Relaxed structures: Hf4SiN2

In Hf4SiN2, one Si atom in 4 was replaced by Al, Ge or In. All runs used one cell of 28 atoms, in which the atoms and the lattice relaxed.

Hf4SiN2 (Cmcm), relaxed in r2SCAN:
{"group": "Cmcm", "cell": {"a": 3.368, "b": 10.815, "c": 11.276}, "sites": [["Hf", "4a", 0, 0, 0], ["Hf", "4c", 0, 0.4229, 0.75], ["Hf", "8f", 0, 0.2702, 0.1098], ["N", "8f", 0, 0.3651, 0.5621], ["Si", "4c", 0, 0.1052, 0.75]]}

Hf4SiN2 (Cmcm), relaxed in PBEsol:
{"group": "Cmcm", "cell": {"a": 3.348, "b": 10.732, "c": 11.235}, "sites": [["Hf", "4a", 0, 0, 0], ["Hf", "4c", 0, 0.4233, 0.75], ["Hf", "8f", 0, 0.2682, 0.1092], ["N", "8f", 0, 0.3657, 0.5622], ["Si", "4c", 0, 0.1072, 0.75]]}

Hf4SiN2 (Cmcm), relaxed in HSE06:
{"group": "Cmcm", "cell": {"a": 3.367, "b": 10.824, "c": 11.286}, "sites": [["Hf", "4a", 0, 0, 0], ["Hf", "4c", 0, 0.4223, 0.75], ["Hf", "8f", 0, 0.2709, 0.1097], ["N", "8f", 0, 0.3647, 0.5622], ["Si", "4c", 0, 0.1049, 0.75]]}

Hf4SiN2 (Cmcm), relaxed in HSE12s:
{"group": "Cmcm", "cell": {"a": 3.367, "b": 10.821, "c": 11.276}, "sites": [["Hf", "4a", 0, 0, 0], ["Hf", "4c", 0, 0.4224, 0.75], ["Hf", "8f", 0, 0.2705, 0.1095], ["N", "8f", 0, 0.3648, 0.5621], ["Si", "4c", 0, 0.1052, 0.75]]}

Al substituting for Si in Hf4SiN2 (Cmcm), 1 in 4, relaxed in r2SCAN:
28
Lattice="-1.6737 5.4505 0 6.6977 0.0008 0 -3.3488 -0.0004 -11.3323" pbc="T T T"
N -3.348 3.983 -10.651
N 0 3.992 -10.641
Hf -1.655 2.538 -10.126
Hf 1.658 2.545 -10.122
Si -0.009 1.163 -8.499
Al 3.359 1.163 -8.499
Hf -3.322 4.548 -8.499
Hf -0.026 4.591 -8.499
Hf -1.655 2.538 -6.873
Hf 1.658 2.545 -6.877
N 0 3.992 -6.358
N 3.35 3.984 -6.347
Hf -1.676 5.446 -5.651
Hf 1.677 5.443 -5.641
N 1.674 1.466 -4.953
N -1.673 1.465 -4.948
Hf 0 2.933 -4.408
Hf 3.349 2.93 -4.414
Hf 1.674 0.834 -2.834
Hf 5.023 0.834 -2.832
Si -1.674 4.3 -2.832
Si 1.675 4.3 -2.834
Hf 0 2.93 -1.252
Hf 3.349 2.933 -1.258
N 1.676 1.466 -0.718
N 5.022 1.466 -0.713
Hf -1.672 5.443 -0.025
Hf 1.672 5.446 -0.015

Al substituting for Si in Hf4SiN2 (Cmcm), 1 in 4, relaxed in PBEsol:
28
Lattice="-1.662 5.4134 0 6.6501 0.0006 0 -3.325 -0.0003 -11.2957" pbc="T T T"
N -3.324 3.959 -10.616
N 0 3.969 -10.608
Hf -1.645 2.537 -10.101
Hf 1.647 2.544 -10.097
Si -0.007 1.175 -8.472
Al 3.333 1.167 -8.472
Hf -3.296 4.52 -8.472
Hf -0.028 4.556 -8.472
Hf -1.645 2.537 -6.843
Hf 1.647 2.544 -6.847
N 0 3.969 -6.335
N 3.326 3.96 -6.328
Hf -1.664 5.409 -5.633
Hf 1.665 5.405 -5.621
N -1.661 1.452 -4.933
N 1.661 1.453 -4.938
Hf 0 2.896 -4.4
Hf 3.325 2.892 -4.405
Hf 1.662 0.829 -2.826
Hf 4.987 0.829 -2.822
Si -1.662 4.254 -2.823
Si 1.663 4.255 -2.825
Hf 0 2.892 -1.242
Hf 3.325 2.896 -1.248
N 1.664 1.452 -0.715
N 4.986 1.453 -0.71
Hf -1.661 5.405 -0.027
Hf 1.661 5.41 -0.014

Al substituting for Si in Hf4SiN2 (Cmcm), 1 in 4, relaxed in HSE06:
28
Lattice="-1.6725 5.4549 0 6.6929 0.0009 0 -3.3465 -0.0005 -11.3451" pbc="T T T"
N -3.346 3.983 -10.662
N 0 3.992 -10.653
Hf -1.654 2.535 -10.14
Hf 1.656 2.543 -10.136
Si -0.009 1.163 -8.509
Al 3.356 1.163 -8.509
Hf -3.32 4.546 -8.509
Hf -0.026 4.589 -8.509
Hf -1.654 2.535 -6.878
Hf 1.656 2.543 -6.881
N 0 3.992 -6.365
N 3.347 3.984 -6.355
Hf -1.675 5.449 -5.658
Hf 1.676 5.446 -5.643
N -1.672 1.47 -4.953
N 1.672 1.47 -4.958
Hf 0 2.94 -4.416
Hf 3.346 2.938 -4.422
Hf 1.673 0.841 -2.838
Hf 5.019 0.841 -2.835
Si -1.673 4.304 -2.834
Si 1.674 4.304 -2.839
Hf 0 2.937 -1.251
Hf 3.347 2.941 -1.257
N 1.675 1.47 -0.72
N 5.018 1.471 -0.715
Hf -1.671 5.446 -0.029
Hf 1.671 5.45 -0.015

Ge substituting for Si in Hf4SiN2 (Cmcm), 1 in 4, relaxed in r2SCAN:
28
Lattice="-1.6886 5.4108 0 6.7546 0 0 -3.3773 0 -11.2851" pbc="T T T"
N -3.381 3.954 -10.581
N 0.004 3.958 -10.584
Hf -1.675 2.499 -10.063
Hf 1.675 2.504 -10.06
Ge 3.378 1.145 -8.464
Si 0 1.151 -8.464
Hf -3.361 4.569 -8.464
Hf -0.017 4.568 -8.464
Hf -1.675 2.499 -6.865
Hf 1.675 2.504 -6.868
N 0.004 3.958 -6.343
N 3.373 3.954 -6.346
Hf -1.688 5.41 -5.64
Hf 1.688 5.398 -5.603
N -1.687 1.456 -4.937
N 1.687 1.459 -4.939
Hf 0 2.918 -4.397
Hf 3.377 2.916 -4.403
Hf 1.689 0.83 -2.822
Hf 5.066 0.83 -2.821
Si -1.689 4.267 -2.813
Si 1.689 4.267 -2.829
Hf 0 2.916 -1.239
Hf 3.377 2.918 -1.246
N 1.69 1.456 -0.705
N 5.064 1.459 -0.704
Hf -1.69 5.398 -0.04
Hf 1.69 5.41 -0.002

Ge substituting for Si in Hf4SiN2 (Cmcm), 1 in 4, relaxed in PBEsol:
28
Lattice="-1.6781 5.3693 0 6.7124 0.0001 0 -3.3562 0 -11.2418" pbc="T T T"
N -3.358 3.928 -10.542
N 0.002 3.933 -10.545
Hf -1.667 2.499 -10.03
Hf 1.667 2.504 -10.027
Si 0 1.161 -8.431
Ge 3.356 1.155 -8.431
Hf -3.342 4.537 -8.431
Hf -0.014 4.536 -8.431
Hf -1.667 2.499 -6.833
Hf 1.667 2.504 -6.836
N 0.002 3.933 -6.317
N 3.354 3.928 -6.321
Hf 0.001 0 -5.619
Hf 1.677 5.36 -5.592
N -1.677 1.44 -4.917
N 1.677 1.443 -4.919
Hf 0 2.875 -4.388
Hf 3.356 2.874 -4.394
Hf 1.678 0.82 -2.811
Hf 5.034 0.82 -2.81
Si -1.678 4.215 -2.805
Si 1.678 4.215 -2.816
Hf 0 2.874 -1.227
Hf 3.356 2.875 -1.233
N 1.679 1.44 -0.703
N 5.033 1.443 -0.701
Hf 3.357 0 -0.002
Hf -1.679 5.36 -0.029

Ge substituting for Si in Hf4SiN2 (Cmcm), 1 in 4, relaxed in HSE06:
28
Lattice="-1.6871 5.4147 0 6.7491 0.0002 0 -3.3746 -0.0001 -11.2976" pbc="T T T"
N -3.378 3.952 -10.594
N 0.003 3.956 -10.596
Hf -1.674 2.492 -10.076
Hf 1.674 2.497 -10.073
Si 0 1.148 -8.473
Ge 3.375 1.143 -8.473
Hf -3.358 4.563 -8.473
Hf -0.016 4.564 -8.473
Hf -1.674 2.492 -6.871
Hf 1.674 2.497 -6.874
N 0.003 3.956 -6.35
N 3.371 3.952 -6.352
Hf -1.687 5.414 -5.648
Hf 1.687 5.403 -5.615
N -1.685 1.462 -4.942
N 1.686 1.465 -4.943
Hf 0 2.929 -4.404
Hf 3.375 2.927 -4.41
Hf 1.687 0.838 -2.825
Hf 5.062 0.838 -2.824
Si -1.687 4.274 -2.816
Si 1.687 4.274 -2.833
Hf 0 2.927 -1.239
Hf 3.375 2.929 -1.245
N 1.689 1.462 -0.707
N 5.06 1.465 -0.705
Hf -1.688 5.403 -0.034
Hf 1.688 5.414 -0.001

In substituting for Si in Hf4SiN2 (Cmcm), 1 in 4, relaxed in r2SCAN:
28
Lattice="-1.6864 5.4683 0 6.7498 0.0013 0 -3.3749 -0.0007 -11.3533" pbc="T T T"
N -3.379 3.996 -10.676
N 0.006 4.028 -10.672
Hf -1.638 2.575 -10.191
Hf 1.642 2.598 -10.177
Si -0.009 1.194 -8.515
In 3.388 1.167 -8.515
Hf -3.301 4.524 -8.515
Hf -0.074 4.574 -8.515
Hf 1.642 2.598 -6.853
Hf -1.638 2.575 -6.839
N 0.006 4.028 -6.358
N 3.37 3.997 -6.354
Hf 1.687 5.439 -5.582
Hf -1.687 5.46 -5.649
N 1.687 1.472 -4.957
N -1.687 1.465 -4.946
Hf 0.002 2.93 -4.4
Hf 3.374 2.924 -4.416
Hf 1.687 0.826 -2.841
Hf 5.062 0.826 -2.835
Si -1.687 4.307 -2.829
Si 1.688 4.308 -2.848
Hf -0.001 2.923 -1.26
Hf 3.376 2.93 -1.277
N 1.688 1.465 -0.73
N 5.062 1.473 -0.719
Hf -1.688 5.439 -0.094
Hf 1.688 5.46 -0.027

In substituting for Si in Hf4SiN2 (Cmcm), 1 in 4, relaxed in PBEsol:
28
Lattice="-1.6747 5.4284 0 6.7015 0.0008 0 -3.3507 -0.0004 -11.3166" pbc="T T T"
N -3.352 3.97 -10.642
N 0.003 4 -10.643
Hf -1.633 2.569 -10.164
Hf 1.635 2.592 -10.151
Si -0.007 1.203 -8.487
In 3.36 1.168 -8.487
Hf -3.278 4.496 -8.487
Hf -0.072 4.532 -8.487
Hf -1.633 2.569 -6.81
Hf 1.635 2.592 -6.824
N 0.003 4 -6.332
N 3.349 3.971 -6.332
Hf -1.675 5.423 -5.631
Hf 1.674 5.405 -5.578
N -1.674 1.452 -4.928
N 1.674 1.459 -4.94
Hf 0.001 2.892 -4.393
Hf 3.35 2.886 -4.408
Hf 1.675 0.821 -2.833
Hf 5.026 0.821 -2.826
Si -1.675 4.261 -2.823
Si 1.676 4.262 -2.835
Hf -0.001 2.885 -1.251
Hf 3.352 2.893 -1.266
N 1.677 1.453 -0.73
N 5.024 1.459 -0.718
Hf -1.676 5.405 -0.081
Hf 1.676 5.423 -0.027

In substituting for Si in Hf4SiN2 (Cmcm), 1 in 4, relaxed in HSE06:
28
Lattice="-1.687 5.4709 0 6.7527 0.0014 0 -3.3764 -0.0007 -11.3563" pbc="T T T"
N -3.381 3.997 -10.679
N 0.007 4.028 -10.674
Hf -1.64 2.575 -10.195
Hf 1.644 2.598 -10.182
Si -0.009 1.194 -8.517
In 3.39 1.17 -8.517
Hf -3.304 4.525 -8.517
Hf -0.071 4.576 -8.517
Hf 1.644 2.598 -6.853
Hf -1.64 2.575 -6.839
N 0.007 4.028 -6.36
N 3.372 3.998 -6.356
Hf -1.688 5.462 -5.654
Hf 1.688 5.442 -5.588
N 1.688 1.475 -4.957
N -1.687 1.467 -4.946
Hf 0.001 2.933 -4.407
Hf 3.375 2.926 -4.422
Si 1.689 4.307 -2.851
Hf 1.688 0.829 -2.843
Hf 5.064 0.83 -2.836
Si -1.687 4.306 -2.828
Hf -0.001 2.925 -1.256
Hf 3.378 2.933 -1.272
N 1.689 1.468 -0.732
N 5.064 1.475 -0.721
Hf -1.689 5.442 -0.09
Hf 1.688 5.462 -0.024

In substituting for Si in Hf4SiN2 (Cmcm), 1 in 4, relaxed in HSE12s:
28
Lattice="-1.6854 5.4723 0 6.7462 0.0014 0 -3.3731 -0.0007 -11.3517" pbc="T T T"
N -3.377 3.997 -10.676
N 0.006 4.027 -10.671
Hf -1.638 2.574 -10.193
Hf 1.642 2.598 -10.179
Si -0.009 1.192 -8.514
In 3.386 1.169 -8.514
Hf -3.302 4.524 -8.514
Hf -0.071 4.575 -8.514
Hf -1.638 2.574 -6.835
Hf 1.642 2.598 -6.848
N 0.006 4.027 -6.356
N 3.369 3.998 -6.352
Hf -1.687 5.464 -5.653
Hf 1.686 5.444 -5.585
N 1.686 1.476 -4.955
N -1.685 1.469 -4.945
Hf 0.002 2.934 -4.405
Hf 3.372 2.928 -4.421
Si 1.687 4.31 -2.85
Hf 1.686 0.831 -2.841
Hf 5.059 0.832 -2.835
Si -1.686 4.309 -2.826
Hf -0.001 2.927 -1.255
Hf 3.375 2.935 -1.271
N 1.688 1.469 -0.731
N 5.059 1.477 -0.721
Hf -1.687 5.443 -0.091
Hf 1.686 5.465 -0.023
